Relaxed structures: W2Mo3S5Se5

One point defect at a time was put into W2Mo3S5Se5: Se vacancy (site 5 of 5); Se-on-Mo antisite (next to 1 S and 5 Se). The perfect cell has 30 atoms. Its lattice was held, and the atoms relaxed.

W2Mo3S5Se5 (Cm), relaxed in rVV10:
{"group": "Cm", "cell": {"a": 12.954, "b": 3.287, "c": 14.734, "beta": 107.36}, "sites": [["Mo", "2a", 0.0991, 0.5, 0.2019], ["Mo", "2a", 0.3036, 0.5, 0.5959], ["Mo", "2a", 0.4003, 0, 0.8014], ["S", "2a", 0.0566, 0.5, 0.3523], ["S", "2a", 0.0771, 0.5, 0.9221], ["S", "2a", 0.1587, 0, 0.5457], ["S", "2a", 0.176, 0, 0.1176], ["S", "2a", 0.2816, 0.5, 0.3137], ["Se", "2a", 0.2428, 0.5, 0.7466], ["Se", "2a", 0.3371, 0, 0.9517], ["Se", "2a", 0.397, 0, 0.5113], ["Se", "2a", 0.4395, 0.5, 0.1557], ["Se", "2a", 0.4929, 0.5, 0.7177], ["W", "2a", 0.2031, 0, 0.3972], ["W", "2a", 0.4967, 0.5, 0.0031]]}

W2Mo3S5Se5 (Cm), relaxed in r2SCAN+rVV10:
{"group": "Cm", "cell": {"a": 12.971, "b": 3.239, "c": 14.574, "beta": 107.93}, "sites": [["Mo", "2a", 0.0991, 0.5, 0.2018], ["Mo", "2a", 0.3036, 0.5, 0.5961], ["Mo", "2a", 0.4001, 0, 0.8013], ["S", "2a", 0.0582, 0.5, 0.352], ["S", "2a", 0.0756, 0.5, 0.9224], ["S", "2a", 0.16, 0, 0.5455], ["S", "2a", 0.1745, 0, 0.1179], ["S", "2a", 0.2799, 0.5, 0.3141], ["Se", "2a", 0.2449, 0.5, 0.7461], ["Se", "2a", 0.3396, 0, 0.9511], ["Se", "2a", 0.3943, 0, 0.512], ["Se", "2a", 0.4419, 0.5, 0.155], ["Se", "2a", 0.4906, 0.5, 0.7184], ["W", "2a", 0.2031, 0, 0.3973], ["W", "2a", 0.4967, 0.5, 0.003]]}

A neutral Se vacancy (site 5 of 5) in W2Mo3S5Se5 (Cm), 30-atom cell, relaxed in r2SCAN+D3(BJ):
29
Lattice="0 -6.471 0 6.4406 -1.6177 0.0255 1.9573 1.6177 13.8581" pbc="T T T"
S 1.726 -6.458 1.625
S 1.722 -3.249 1.619
Se 4.965 -4.809 2.046
Se 4.968 -1.663 2.042
Mo 6.764 -6.47 2.783
Mo 6.791 -3.237 2.777
S 2.141 -4.851 4.348
S 2.15 -1.62 4.36
S 5.541 -6.47 4.866
S 5.555 -3.237 4.862
W 7.213 -4.856 5.533
W 7.214 -1.615 5.526
Se 2.741 -3.236 7.101
Se 2.741 0.001 7.094
S 6.014 -4.854 7.619
S 6.012 -1.617 7.603
Mo 1.211 -4.86 8.289
Mo 1.21 -1.61 8.287
Se 3.133 -4.873 9.961
Se 3.131 -1.597 9.958
Se 6.295 -3.204 10.484
Se 6.296 -0.031 10.484
Mo 1.624 -3.236 11.144
Mo 1.653 0 11.215
S 3.354 -3.23 12.829
S 3.434 -0.005 12.791
Se 6.611 -4.854 13.202
W 1.964 -1.545 13.844
W 1.973 1.547 13.843

A neutral Se vacancy (site 5 of 5) in W2Mo3S5Se5 (Cm), 30-atom cell, relaxed in rVV10:
29
Lattice="0 -6.5737 0 6.4768 -1.6434 0.0386 1.9956 1.6434 14.0748" pbc="T T T"
S 1.746 -3.301 1.646
S 1.749 -6.56 1.652
Se 4.971 -4.885 2.091
Se 4.974 -1.69 2.088
Mo 6.806 -6.573 2.841
Mo 6.833 -3.289 2.833
S 2.175 -4.928 4.416
S 2.184 -1.646 4.426
S 5.58 -3.288 4.95
S 5.566 -6.573 4.955
W 7.263 -4.933 5.631
W 7.264 -1.641 5.623
Se 2.796 -3.287 7.208
Se 2.796 0.001 7.202
S 6.051 -4.931 7.75
S 6.05 -1.643 7.734
Mo 1.235 -4.936 8.417
Mo 1.233 -1.637 8.415
Se 3.192 -4.949 10.115
Se 3.188 -1.624 10.112
Se 6.332 -3.254 10.665
Se 6.333 -0.033 10.665
Mo 1.656 -3.287 11.322
Mo 1.686 0.001 11.396
S 3.411 -3.281 13.03
S 3.498 -0.005 12.991
Se 6.648 -4.931 13.425
W 2.002 -1.568 14.06
W 2.011 1.569 14.058

A neutral Se vacancy (site 5 of 5) in W2Mo3S5Se5 (Cm), 30-atom cell, relaxed in r2SCAN+rVV10:
29
Lattice="0 -6.4776 0 6.4853 -1.6194 0.0191 1.9571 1.6194 13.8722" pbc="T T T"
S 1.727 -6.465 1.626
S 1.723 -3.252 1.621
Se 5.008 -4.814 2.043
Se 5.011 -1.664 2.04
Mo 6.809 -6.477 2.78
Mo 6.836 -3.24 2.774
S 2.144 -4.856 4.352
S 2.153 -1.622 4.363
S 5.586 -6.476 4.866
S 5.599 -3.24 4.861
W 7.26 -4.861 5.532
W 7.261 -1.617 5.525
Se 2.745 -3.239 7.108
Se 2.745 0.001 7.101
S 6.058 -4.859 7.619
S 6.056 -1.619 7.604
Mo 1.213 -4.865 8.297
Mo 1.212 -1.612 8.295
Se 3.135 -4.879 9.973
Se 3.132 -1.599 9.97
Se 6.338 -3.208 10.486
Se 6.338 -0.031 10.486
Mo 1.623 -3.239 11.155
Mo 1.651 0 11.226
S 3.354 -3.234 12.842
S 3.434 -0.004 12.804
Se 6.653 -4.859 13.208
W 1.963 -1.547 13.859
W 1.971 1.549 13.858

A neutral Se-on-Mo antisite (next to 1 S and 5 Se) in W2Mo3S5Se5 (Cm), 30-atom cell, relaxed in r2SCAN+D3(BJ):
30
Lattice="0 -6.471 0 6.4406 -1.6177 0.0255 1.9573 1.6177 13.8581" pbc="T T T"
W 6.394 -4.839 0.133
W 6.399 -8.032 0.167
S 1.747 -6.434 1.701
S 1.736 -3.221 1.676
Se 4.977 -4.841 2.201
Se 4.973 -1.581 2.231
Mo 6.806 -3.212 2.836
Mo 6.81 -6.447 2.853
S 2.204 -1.585 4.345
S 2.21 -4.829 4.352
S 5.588 -6.446 4.901
S 5.591 -3.206 4.892
W 0.827 -3.208 5.47
W 0.827 0.031 5.489
Se 2.81 -3.214 7.015
Se 2.784 0.03 7.069
S 6.017 -4.841 7.511
S 6.052 -1.581 7.559
Mo 1.216 -1.63 8.148
Mo 1.241 -4.788 8.201
Se 3.14 -1.664 9.786
Se 3.122 -4.807 9.88
Se 6.144 -3.324 10.223
Se 6.314 -6.47 10.291
Mo 1.567 -3.243 11.012
Se 8.006 -2.239 11.434
S 3.274 -3.226 12.779
S 3.335 0.083 12.941
Se 6.56 -4.842 13.179
Se 6.518 -1.549 13.378

A neutral Se-on-Mo antisite (next to 1 S and 5 Se) in W2Mo3S5Se5 (Cm), 30-atom cell, relaxed in rVV10:
30
Lattice="0 -6.5737 0 6.4768 -1.6434 0.0386 1.9956 1.6434 14.0748" pbc="T T T"
W 6.438 -8.156 0.188
W 6.433 -4.911 0.155
S 1.774 -6.531 1.733
S 1.762 -3.271 1.708
Se 4.985 -4.916 2.254
Se 4.981 -1.603 2.283
Mo 6.853 -6.547 2.913
Mo 6.849 -3.26 2.895
S 2.246 -4.903 4.42
S 2.24 -1.609 4.412
S 5.615 -6.547 4.991
S 5.617 -3.255 4.981
W 0.843 -3.258 5.554
W 0.843 0.032 5.571
Se 2.867 -3.266 7.119
Se 2.84 0.03 7.171
S 6.052 -4.919 7.638
S 6.089 -1.608 7.684
Mo 1.264 -4.866 8.321
Mo 1.24 -1.656 8.268
Se 3.213 -1.698 9.924
Se 3.172 -4.897 10.036
Se 6.167 -3.386 10.39
Se 6.343 -6.573 10.463
Mo 1.598 -3.296 11.176
Se 8.078 -2.284 11.628
S 3.329 -3.274 12.979
S 3.406 0.089 13.162
Se 6.602 -4.915 13.4
Se 6.553 -1.569 13.612

A neutral Se-on-Mo antisite (next to 1 S and 5 Se) in W2Mo3S5Se5 (Cm), 30-atom cell, relaxed in r2SCAN+rVV10:
30
Lattice="0 -6.4776 0 6.4853 -1.6194 0.0191 1.9571 1.6194 13.8722" pbc="T T T"
W 6.437 -4.844 0.128
W 6.442 -8.039 0.162
S 1.748 -6.44 1.702
S 1.737 -3.225 1.677
Se 5.019 -4.846 2.198
Se 5.015 -1.583 2.227
Mo 6.854 -6.453 2.849
Mo 6.85 -3.215 2.832
S 2.207 -1.587 4.348
S 2.212 -4.834 4.355
S 5.632 -6.453 4.901
S 5.635 -3.209 4.891
W 0.829 -3.212 5.475
W 0.829 0.031 5.494
Se 2.813 -3.218 7.021
Se 2.788 0.03 7.076
S 6.062 -4.846 7.511
S 6.097 -1.583 7.56
Mo 1.243 -4.793 8.209
Mo 1.218 -1.632 8.156
Se 3.144 -1.667 9.797
Se 3.122 -4.813 9.892
Se 6.186 -3.328 10.225
Se 6.354 -6.475 10.293
Mo 1.566 -3.247 11.024
Se 8.05 -2.241 11.44
S 3.274 -3.228 12.793
S 3.335 0.082 12.956
Se 6.601 -4.846 13.186
Se 6.56 -1.55 13.386
